Relaxed structures: FeNiB2

The amount of Co in FeNiB2 was varied, by putting it in place of one Fe atom in cells of 24 and 16 atoms. In each cell the atoms and the lattice relaxed.

Co substituting for Fe in FeNiB2 (Amm2), 16.7% Co, spin-polarized, relaxed in PBEsol (VASP):
{"group": "Imm2", "cell": {"a": 5.999, "b": 8.536, "c": 7.261}, "sites": [["B", "2a", 0, 0, 0.6802], ["B", "2b", 0, 0.5, 0.1776], ["B", "4c", 0.2499, 0, 0.8222], ["B", "4d", 0, 0.1672, 0.1794], ["B", "4d", 0, 0.3342, 0.6789], ["B", "8e", 0.2499, 0.334, 0.8228], ["Co", "2a", 0, 0, 0.3926], ["Fe", "2b", 0, 0.5, 0.8903], ["Fe", "4d", 0, 0.1673, 0.8921], ["Fe", "4d", 0, 0.3335, 0.3908], ["Ni", "4c", 0.249, 0, 0.1071], ["Ni", "8e", 0.2486, 0.1667, 0.6067]]}

Co substituting for Fe in FeNiB2 (Amm2), 25% Co, spin-polarized, relaxed in PBEsol (VASP):
16
Lattice="2.9947 -1.4249 3.6296 -2.9947 1.4249 3.6296 -0.0007 -5.7012 0" pbc="T T T"
B 0.001 -4.283 0.527
B -0.001 -1.419 0.525
Ni 0.005 -4.282 2.591
Ni 0.006 -1.42 2.586
B 1.497 -5.701 3.123
B -1.497 -2.852 3.114
B 1.497 -2.85 3.113
B -1.498 0.001 3.114
B -0.002 -5.694 4.156
B 0.001 -2.857 4.155
Fe -1.498 -1.425 4.649
Co -1.498 -4.276 4.664
Fe 1.52 -4.277 4.659
Fe 1.475 -1.424 4.659
Ni -0.007 -5.695 6.221
Ni -0.006 -2.856 6.216
